Relaxed structures: Mg2SnO4

In Mg2SnO4, every Mg atom was replaced by Cu, Zn or Cd. Each began in the structure of Mg2SnO4, and the atoms and the lattice relaxed within its symmetry.

Zn2SnO4 (Fd-3m), relaxed in PBEsol (GPAW):
{"group": "Fd-3m", "origin": 2, "cell": {"a": 8.632}, "sites": [["O", "32e", 0.0073, 0.0073, 0.7427], ["Sn", "8a", 0.125, 0.125, 0.125], ["Zn", "16d", 0, 0, 0.5]]}

Cd2SnO4 (Fd-3m), relaxed in PBEsol (GPAW):
{"group": "Fd-3m", "origin": 2, "cell": {"a": 9.166}, "sites": [["Cd", "16d", 0, 0, 0.5], ["O", "32e", 0.0002, 0.0002, 0.2498], ["Sn", "8a", 0.125, 0.125, 0.125]]}
